Computed properties of ZrCo4Al8 (I4/mmm)

This crystal was built from HfCo4Al8 (I4/mmm; itself made from ScFe4Al8 by substitution) by replacing Hf by Zr.

How was it computed?
We optimised the atoms and lattice with plane-wave PBEsol in GPAW, keeping the symmetry. We then ran MS2 (VASP) on the result. For comparison we relaxed it with the machine-learned potential SevenNet-0 and PW91 (VASP).

Computing times, on virtual CPUs of a shared server
Method | k-points | One run
PBEsol (GPAW) | 7×7×7 | 2.8 min on 4 CPUs
PW91 (VASP) | 7×7×7 | not given
MS2 (VASP) | 7×7×7 | not given
SevenNet-0 | n/a | under 1 s on 1 CPU
One run is the wall time to compute the 13-atom cell from scratch, at fixed geometry with those k-points, plus any analysis of its bands, orbitals and charges, which differs between methods.

The density of states is a broadened average over interpolated bands, and can be 20% or more from the value at the Fermi level itself. The properties listed below are for a state with no moment on Co.

Where are the atoms?
data_ZrCo4Al8
_symmetry_space_group_name_H-M 'I4/mmm'
_symmetry_Int_Tables_number 139
_cell_length_a 8.377
_cell_length_b 8.377
_cell_length_c 5.022
_cell_angle_alpha 90
_cell_angle_beta 90
_cell_angle_gamma 90
loop_
_atom_site_label
_atom_site_fract_x
_atom_site_fract_y
_atom_site_fract_z
Al1 0 0.3355 0
Al2 0 0.2199 0.5
Co1 0.25 0.25 0.25
Zr1 0 0 0

What does the calculation predict?
Property | Method and value
Formation energy (eV/atom) | PBEsol gives −0.527, SevenNet-0 gives −0.569, PW91 gives −0.537
Volume per atom (Å³) | PBEsol gives 13.55, SevenNet-0 gives 13.88, PW91 gives 13.87
Bulk modulus (GPa) | SevenNet-0 gives 132
Density of states within 0.4 eV of E_F (states/eV per atom) | PBEsol gives 0.65, MS2 gives 0.54, PW91 gives 0.65

It has no band gap in PBEsol, and the states at the Fermi level are mainly Co d.

What is known of its stability?
At 0 K, SevenNet-0 finds no imaginary vibration at the zone centre.